Relaxed structures: VOBr

In a sheet of VOBr, a fraction x of the V atoms was replaced by Cr. Every composition used one cell of 12 atoms with 4 of these sites, and the atoms and the in-plane lattice relaxed.

A sheet of VOBr, spin-polarized, relaxed in PBE (Quantum ESPRESSO):
12
Lattice="3.4351 -3.8034 0 3.4351 3.8034 0 0 0 18.4202" pbc="T T F"
Br 1.718 0 6.495
Br 5.153 0 6.495
V 0 0 8.342
V 3.435 0 8.342
O 3.435 -1.902 8.835
O 3.435 1.902 8.835
O 1.718 0 9.586
O 5.153 0 9.586
V 1.718 -1.902 10.078
V 1.718 1.902 10.078
Br 3.435 -1.902 11.925
Br 3.435 1.902 11.925

A sheet of V3CrO4Br4, spin-polarized, relaxed in PBE (Quantum ESPRESSO):
12
Lattice="3.395 -3.8447 0 3.395 3.8447 0 0 0 18.4156" pbc="T T F"
Br 5.093 -0.061 6.499
Br 1.698 0.061 6.499
V 0 0 8.365
V 3.395 0 8.365
O 3.337 -1.922 8.83
O 3.453 1.922 8.83
O 1.698 0.019 9.59
O 5.093 -0.019 9.59
V 1.698 1.922 10.039
Cr 1.698 -1.922 10.074
Br 3.404 -1.922 11.906
Br 3.386 1.922 11.906

A sheet of VCrO2Br2, spin-polarized, relaxed in PBE (Quantum ESPRESSO):
12
Lattice="3.37 -3.8357 0 3.37 3.8357 0 0 0 18.385" pbc="T T F"
Br 1.685 0 6.465
Br 5.055 0 6.465
V 0 0 8.338
V 3.37 0 8.338
O 3.37 -1.918 8.814
O 3.37 1.918 8.814
O 1.685 0 9.584
O 5.055 0 9.584
Cr 1.685 -1.918 10.059
Cr 1.685 1.918 10.059
Br 3.37 -1.918 11.895
Br 3.37 1.918 11.895

A sheet of VCr3O4Br4, spin-polarized, relaxed in PBE (Quantum ESPRESSO):
12
Lattice="3.3422 -3.859 0 3.3422 3.859 0 0 0 18.3545" pbc="T T F"
Br 1.655 0 6.46
Br 5.029 0 6.46
V 3.342 0 8.298
Cr 0 0 8.351
O 3.342 -1.89 8.803
O 3.342 1.89 8.803
O 1.629 0 9.567
O 5.056 0 9.567
Cr 1.671 -1.929 10.031
Cr 1.671 1.929 10.031
Br 3.342 -1.916 11.877
Br 3.342 1.916 11.877

A sheet of CrOBr, spin-polarized, relaxed in PBE (Quantum ESPRESSO):
12
Lattice="3.3092 -3.8842 0 3.3092 3.8842 0 0 0 18.324" pbc="T T F"
Br 1.655 0 6.469
Br 4.964 0 6.469
Cr 0 0 8.323
Cr 3.309 0 8.323
O 3.309 -1.942 8.769
O 3.309 1.942 8.769
O 1.655 0 9.555
O 4.964 0 9.555
Cr 1.655 -1.942 10.001
Cr 1.655 1.942 10.001
Br 3.309 -1.942 11.855
Br 3.309 1.942 11.855
